Relaxed structures: CaGe3S4

The amount of Al in CaGe3S4 was varied, by putting it in place of one Ge atom (site 1 of 3) in cells of 32 and 16 atoms. In each cell the atoms and the lattice relaxed.

CaGe3S4 (Pm), relaxed in r2SCAN+rVV10 (our DFT code) (doubtful: this method may have relaxed the cell to another structure than the given one):
{"group": "Pm", "cell": {"a": 4.128, "b": 3.75, "c": 10.708, "beta": 92.03}, "sites": [["Ca", "1a", 0.966, 0, 0.9886], ["Ge", "1a", 0.778, 0, 0.4747], ["Ge", "1b", 0.2233, 0.5, 0.7533], ["Ge", "1b", 0.4386, 0.5, 0.2633], ["S", "1a", 0.0554, 0, 0.2611], ["S", "1a", 0.5938, 0, 0.7504], ["S", "1b", 0.1324, 0.5, 0.5359], ["S", "1b", 0.4752, 0.5, 0.044]]}

CaGe3S4 (Pm), relaxed in LDA (CP2K) (doubtful: the cells may differ in a second way, such as a distortion that only some of them made, so their differences needn't come from the stated change):
{"group": "Pm", "cell": {"a": 3.973, "b": 3.733, "c": 10.494, "beta": 91.43}, "sites": [["Ca", "1a", 0.9769, 0, 0.9891], ["Ge", "1a", 0.7526, 0, 0.4835], ["Ge", "1b", 0.2197, 0.5, 0.7518], ["Ge", "1b", 0.4434, 0.5, 0.2638], ["S", "1a", 0.0468, 0, 0.2615], ["S", "1a", 0.6078, 0, 0.7482], ["S", "1b", 0.1317, 0.5, 0.5328], ["S", "1b", 0.4839, 0.5, 0.0405]]}

Al substituting for Ge (site 1 of 3) in CaGe3S4 (Pm), 8.33% Al, spin-polarized, relaxed in rVV10 (our DFT code):
32
Lattice="8.1239 0 0.0504 4.062 -7.7354 0.0252 -3.9507 0 -11.2434" pbc="T T T"
Ca -0.565 -3.866 -11.142
Ca 3.497 -3.87 -11.117
Ca -0.565 0 -11.098
Ca 3.49 0 -11.114
S 1.454 -5.804 -10.976
S -2.608 -1.932 -11.001
S 1.454 -1.924 -10.959
S 5.516 -5.812 -10.934
Ge 1.357 -5.771 -8.421
Ge 5.419 -1.965 -8.396
Ge 1.331 -1.933 -8.359
Ge 5.393 -5.802 -8.334
S 3.715 -3.899 -8.269
S -0.346 -3.836 -8.295
S 3.749 0 -8.236
S -0.38 0 -8.129
Ge 3.683 0 -5.582
Ge 3.488 -4.05 -5.468
Al -0.612 0 -5.474
S 1.651 -5.995 -5.441
Ge 7.55 -3.686 -5.443
S 1.055 -1.801 -5.36
S 5.713 -1.74 -5.416
S 5.117 -5.934 -5.335
Ge 5.529 -1.909 -2.85
Ge 5.497 -5.829 -2.798
Ge 9.591 -5.827 -2.825
S 3.131 -3.862 -2.752
Ge 1.435 -1.906 -2.823
S -0.877 0 -2.797
S 7.193 -3.874 -2.727
S 3.147 0 -2.72

Al substituting for Ge (site 1 of 3) in CaGe3S4 (Pm), 8.33% Al, spin-polarized, relaxed in LDA (CP2K) (doubtful: the cells may differ in a second way, such as a distortion that only some of them made, so their differences needn't come from the stated change):
32
Lattice="7.8155 0 0.0821 3.9078 -7.4797 0.0411 -3.8468 0 -10.8785" pbc="T T T"
Ca -0.534 -3.738 -10.778
Ca 3.371 0 -10.767
Ca 3.373 -3.741 -10.737
Ca -0.536 0 -10.73
S 1.41 -5.611 -10.575
S -2.497 -1.869 -10.616
S 1.41 -1.862 -10.557
S 5.318 -5.618 -10.516
Ge 1.319 -5.597 -8.083
Ge 5.221 -5.611 -7.992
S -0.366 -3.717 -7.979
Ge 1.314 -1.869 -8.033
Ge 5.227 -1.883 -8.042
S 3.542 -3.762 -7.938
S 3.56 0 -7.937
S -0.403 0 -7.833
S 1.503 -5.749 -5.269
Ge 3.309 -3.849 -5.297
Ge 7.217 -3.63 -5.256
Al -0.635 0 -5.285
Ge 3.412 0 -5.342
S 1.022 -1.771 -5.19
S 5.411 -1.73 -5.228
S 4.93 -5.709 -5.149
S -0.901 0 -2.778
Ge 5.211 -5.616 -2.687
Ge 9.131 -5.62 -2.704
S 2.974 -3.722 -2.672
Ge 1.303 -1.864 -2.728
Ge 5.224 -1.859 -2.745
S 2.991 0 -2.651
S 6.882 -3.758 -2.631

Al substituting for Ge (site 1 of 3) in CaGe3S4 (Pm), 16.7% Al, relaxed in rVV10 (our DFT code):
16
Lattice="-4.0324 3.8904 0.0033 -4.0324 -3.8904 0.0033 3.8422 0 11.1707" pbc="T T T"
Ca -0.634 0 0.036
Ca -4.666 0 0.142
S -2.649 -1.952 0.25
S -2.649 1.952 0.25
Ge -2.682 -2.096 2.842
Ge -2.682 2.096 2.842
S -0.45 0 2.888
S -4.844 0 3.094
Al -4.573 0 5.676
Ge -0.666 0 5.666
S -3.012 -1.925 5.781
S -3.012 1.925 5.781
Ge -2.753 -1.95 8.34
S -5.109 0 8.302
Ge -2.753 1.95 8.34
S -1.078 0 8.442

Al substituting for Ge (site 1 of 3) in CaGe3S4 (Pm), 16.7% Al, relaxed in LDA (Quantum ESPRESSO):
16
Lattice="-3.8038 3.7664 -0.0398 -3.8038 -3.7664 -0.0398 3.7438 0 10.8334" pbc="T T T"
Ca -0.613 0 0.019
Ca -4.422 0 0.094
S -2.519 -1.884 0.166
S -2.519 1.884 0.166
Ge -2.572 -1.927 2.775
S -0.538 0 2.83
Ge -2.572 1.927 2.775
S -4.427 0 2.951
Al -4.372 0 5.435
S -2.626 -1.876 5.497
Ge -0.628 0 5.473
S -2.626 1.876 5.497
S -4.616 0 7.934
Ge -2.538 -1.87 8.061
S -0.846 0 8.14
Ge -2.538 1.87 8.061

Al substituting for Ge (site 1 of 3) in CaGe3S4 (Pm), 16.7% Al, relaxed in SCAN+rVV10 (VASP):
16
Lattice="-3.9607 3.82 -0.0228 -3.9607 -3.82 -0.0228 3.8461 0 10.9968" pbc="T T T"
Ca -0.587 0 0.005
Ca -4.54 0 0.1
S -2.562 -1.92 0.246
S -2.562 1.92 0.246
Ge -2.635 -2.05 2.813
Ge -2.635 2.05 2.813
S -0.435 0 2.867
S -4.73 0 3.073
Al -4.44 0 5.534
S -2.914 -1.891 5.64
Ge -0.65 0 5.568
S -2.914 1.891 5.64
S -4.985 0 8.04
Ge -2.674 -1.911 8.164
Ge -2.674 1.911 8.164
S -1.046 0 8.255
